Relaxed structures: CsAgZrF6

One point defect at a time was put into CsAgZrF6: Zr interstitial; O interstitial; Ar interstitial. The perfect cell has 27 atoms. Its lattice was held, and the atoms relaxed.

A neutral O interstitial in CsAgZrF6 (P312), 27-atom cell, spin-polarized, relaxed in r2SCAN:
{"group": "R32", "cell": {"a": 10.657, "c": 18.182}, "sites": [["Ag", "3b", 0, 0, 0.5], ["Ag", "6c", 0, 0, 0.1104], ["Cs", "9d", 0, 0.3754, 0], ["F", "18f", 0.0195, 0.8121, 0.5733], ["F", "18f", 0.0598, 0.5618, 0.5755], ["F", "18f", 0.0895, 0.8798, 0.1938], ["O", "3a", 0, 0, 0], ["Zr", "9e", 0, 0.6589, 0.5]]}

A neutral O interstitial in CsAgZrF6 (P312), 27-atom cell, spin-polarized, relaxed in PBEsol:
{"group": "R32", "cell": {"a": 10.586, "c": 18.198}, "sites": [["Ag", "3a", 0, 0, 0], ["Ag", "6c", 0, 0, 0.3912], ["Cs", "9e", 0, 0.3776, 0.5], ["F", "18f", 0.0168, 0.8107, 0.0732], ["F", "18f", 0.0573, 0.5597, 0.0761], ["F", "18f", 0.0881, 0.881, 0.6929], ["O", "3b", 0, 0, 0.5], ["Zr", "9d", 0, 0.6579, 0]]}

A neutral Ar interstitial in CsAgZrF6 (P312), 27-atom cell, relaxed in r2SCAN (doubtful):
{"group": "R32", "cell": {"a": 10.657, "c": 18.182}, "sites": [["Ag", "3b", 0, 0, 0.5], ["Ag", "6c", 0, 0, 0.1633], ["Ar", "3a", 0, 0, 0], ["Cs", "9d", 0, 0.3426, 0], ["F", "18f", 0.0704, 0.8426, 0.5667], ["F", "18f", 0.0859, 0.8429, 0.8971], ["F", "18f", 0.0868, 0.854, 0.2241], ["Zr", "9e", 0, 0.668, 0.5]]}

A neutral Ar interstitial in CsAgZrF6 (P312), 27-atom cell, relaxed in PBEsol:
{"group": "R32", "cell": {"a": 10.586, "c": 18.198}, "sites": [["Ag", "3a", 0, 0, 0], ["Ag", "6c", 0, 0, 0.3373], ["Ar", "3b", 0, 0, 0.5], ["Cs", "9e", 0, 0.343, 0.5], ["F", "18f", 0.0725, 0.8438, 0.0663], ["F", "18f", 0.0866, 0.854, 0.7247], ["F", "18f", 0.0866, 0.8436, 0.3972], ["Zr", "9d", 0, 0.6679, 0]]}
